Relaxed structures: Be2Mo

In Be2Mo, every Mo atom was replaced by V, Ru or W. Each began in the structure of Be2Mo, and the atoms and the lattice relaxed within its symmetry.

Be2Mo (P63/mmc), relaxed in r2SCAN (our DFT code):
{"group": "P6_3/mmc", "cell": {"a": 4.439, "c": 7.285}, "sites": [["Be", "2a", 0, 0, 0], ["Be", "6h", 0.1697, 0.3395, 0.75], ["Mo", "4f", "1/3", "2/3", 0.063]]}

Be2Mo (P63/mmc), relaxed in LDA (VASP):
{"group": "P6_3/mmc", "cell": {"a": 4.39, "c": 7.207}, "sites": [["Be", "2a", 0, 0, 0], ["Be", "6h", 0.1696, 0.3391, 0.75], ["Mo", "4f", "1/3", "2/3", 0.0631]]}

Be2Mo (P63/mmc), relaxed in optPBE-vdW (VASP):
{"group": "P6_3/mmc", "cell": {"a": 4.463, "c": 7.325}, "sites": [["Be", "2a", 0, 0, 0], ["Be", "6h", 0.1695, 0.3391, 0.75], ["Mo", "4f", "1/3", "2/3", 0.063]]}

Be2Mo (P63/mmc), relaxed in r2SCAN+D3(BJ)-ATM (our DFT code):
{"group": "P6_3/mmc", "cell": {"a": 4.427, "c": 7.264}, "sites": [["Be", "2a", 0, 0, 0], ["Be", "6h", 0.1697, 0.3394, 0.75], ["Mo", "4f", "1/3", "2/3", 0.063]]}

Be2Mo (P63/mmc), relaxed in HSE06 (our DFT code):
{"group": "P6_3/mmc", "cell": {"a": 4.417, "c": 7.261}, "sites": [["Be", "2a", 0, 0, 0], ["Be", "6h", 0.17, 0.3401, 0.75], ["Mo", "4f", "1/3", "2/3", 0.0626]]}

Be2V (P63/mmc), relaxed in r2SCAN (our DFT code):
{"group": "P6_3/mmc", "cell": {"a": 4.356, "c": 7.03}, "sites": [["Be", "2a", 0, 0, 0], ["Be", "6h", 0.1714, 0.3427, 0.75], ["V", "4f", "1/3", "2/3", 0.067]]}

Be2V (P63/mmc), relaxed in LDA (VASP):
{"group": "P6_3/mmc", "cell": {"a": 4.298, "c": 6.916}, "sites": [["Be", "2a", 0, 0, 0], ["Be", "6h", 0.1714, 0.3427, 0.75], ["V", "4f", "1/3", "2/3", 0.0676]]}

Be2V (P63/mmc), relaxed in optPBE-vdW (VASP):
{"group": "P6_3/mmc", "cell": {"a": 4.379, "c": 7.061}, "sites": [["Be", "2a", 0, 0, 0], ["Be", "6h", 0.1713, 0.3427, 0.75], ["V", "4f", "1/3", "2/3", 0.0673]]}

Be2V (P63/mmc), relaxed in r2SCAN+D3(BJ)-ATM (our DFT code):
{"group": "P6_3/mmc", "cell": {"a": 4.337, "c": 6.999}, "sites": [["Be", "2a", 0, 0, 0], ["Be", "6h", 0.1713, 0.3426, 0.75], ["V", "4f", "1/3", "2/3", 0.0669]]}

Be2V (P63/mmc), relaxed in HSE06 (our DFT code):
{"group": "P6_3/mmc", "cell": {"a": 4.338, "c": 6.991}, "sites": [["Be", "2a", 0, 0, 0], ["Be", "6h", 0.1719, 0.3438, 0.75], ["V", "4f", "1/3", "2/3", 0.0676]]}

Be2Ru (P63/mmc), relaxed in LDA (VASP):
{"group": "P6_3/mmc", "cell": {"a": 4.279, "c": 6.937}, "sites": [["Be", "2a", 0, 0, 0], ["Be", "6h", 0.1691, 0.3381, 0.75], ["Ru", "4f", "1/3", "2/3", 0.0614]]}

Be2Ru (P63/mmc), relaxed in optPBE-vdW (VASP):
{"group": "P6_3/mmc", "cell": {"a": 4.359, "c": 7.065}, "sites": [["Be", "2a", 0, 0, 0], ["Be", "6h", 0.1688, 0.3376, 0.75], ["Ru", "4f", "1/3", "2/3", 0.0612]]}

Be2Ru (P63/mmc), relaxed in r2SCAN+D3(BJ)-ATM (our DFT code):
{"group": "P6_3/mmc", "cell": {"a": 4.312, "c": 6.998}, "sites": [["Be", "2a", 0, 0, 0], ["Be", "6h", 0.1692, 0.3383, 0.75], ["Ru", "4f", "1/3", "2/3", 0.0618]]}

Be2Ru (P63/mmc), relaxed in HSE06 (our DFT code):
{"group": "P6_3/mmc", "cell": {"a": 4.308, "c": 6.965}, "sites": [["Be", "2a", 0, 0, 0], ["Be", "6h", 0.1694, 0.3388, 0.75], ["Ru", "4f", "1/3", "2/3", 0.0617]]}

Be2W (P63/mmc), relaxed in LDA (VASP):
{"group": "P6_3/mmc", "cell": {"a": 4.4, "c": 7.236}, "sites": [["Be", "2a", 0, 0, 0], ["Be", "6h", 0.17, 0.3399, 0.75], ["W", "4f", "1/3", "2/3", 0.0631]]}

Be2W (P63/mmc), relaxed in optPBE-vdW (VASP):
{"group": "P6_3/mmc", "cell": {"a": 4.467, "c": 7.351}, "sites": [["Be", "2a", 0, 0, 0], ["Be", "6h", 0.1699, 0.3398, 0.75], ["W", "4f", "1/3", "2/3", 0.0632]]}

Be2W (P63/mmc), relaxed in r2SCAN+D3(BJ)-ATM (our DFT code):
{"group": "P6_3/mmc", "cell": {"a": 4.428, "c": 7.283}, "sites": [["Be", "2a", 0, 0, 0], ["Be", "6h", 0.1701, 0.3401, 0.75], ["W", "4f", "1/3", "2/3", 0.0633]]}

Be2W (P63/mmc), relaxed in HSE06 (our DFT code):
{"group": "P6_3/mmc", "cell": {"a": 4.429, "c": 7.292}, "sites": [["Be", "2a", 0, 0, 0], ["Be", "6h", 0.1704, 0.3409, 0.75], ["W", "4f", "1/3", "2/3", 0.0634]]}

Be2V (P63/mmc), held on the lattice of Be2Mo, relaxed in r2SCAN (our DFT code):
{"group": "P6_3/mmc", "cell": {"a": 4.439, "c": 7.285}, "sites": [["Be", "2a", 0, 0, 0], ["Be", "6h", 0.1713, 0.3426, 0.75], ["V", "4f", "1/3", "2/3", 0.0669]]}

Be2V (P63/mmc), held on the lattice of Be2Mo, relaxed in PBEsol (our DFT code):
{"group": "P6_3/mmc", "cell": {"a": 4.416, "c": 7.247}, "sites": [["Be", "2a", 0, 0, 0], ["Be", "6h", 0.1713, 0.3427, 0.75], ["V", "4f", "1/3", "2/3", 0.0673]]}

Be2V (P63/mmc), held on the lattice of Be2Mo, relaxed in LDA (VASP):
{"group": "P6_3/mmc", "cell": {"a": 4.39, "c": 7.207}, "sites": [["Be", "2a", 0, 0, 0], ["Be", "6h", 0.1714, 0.3427, 0.75], ["V", "4f", "1/3", "2/3", 0.0674]]}

Be2V (P63/mmc), held on the lattice of Be2Mo, relaxed in optPBE-vdW (VASP):
{"group": "P6_3/mmc", "cell": {"a": 4.463, "c": 7.325}, "sites": [["Be", "2a", 0, 0, 0], ["Be", "6h", 0.1713, 0.3427, 0.75], ["V", "4f", "1/3", "2/3", 0.0672]]}

Be2V (P63/mmc), held on the lattice of Be2Mo, relaxed in r2SCAN+D3(BJ)-ATM (our DFT code):
{"group": "P6_3/mmc", "cell": {"a": 4.427, "c": 7.264}, "sites": [["Be", "2a", 0, 0, 0], ["Be", "6h", 0.1713, 0.3426, 0.75], ["V", "4f", "1/3", "2/3", 0.0668]]}

Be2V (P63/mmc), held on the lattice of Be2Mo, relaxed in HSE06 (our DFT code):
{"group": "P6_3/mmc", "cell": {"a": 4.417, "c": 7.261}, "sites": [["Be", "2a", 0, 0, 0], ["Be", "6h", 0.1716, 0.3433, 0.75], ["V", "4f", "1/3", "2/3", 0.067]]}
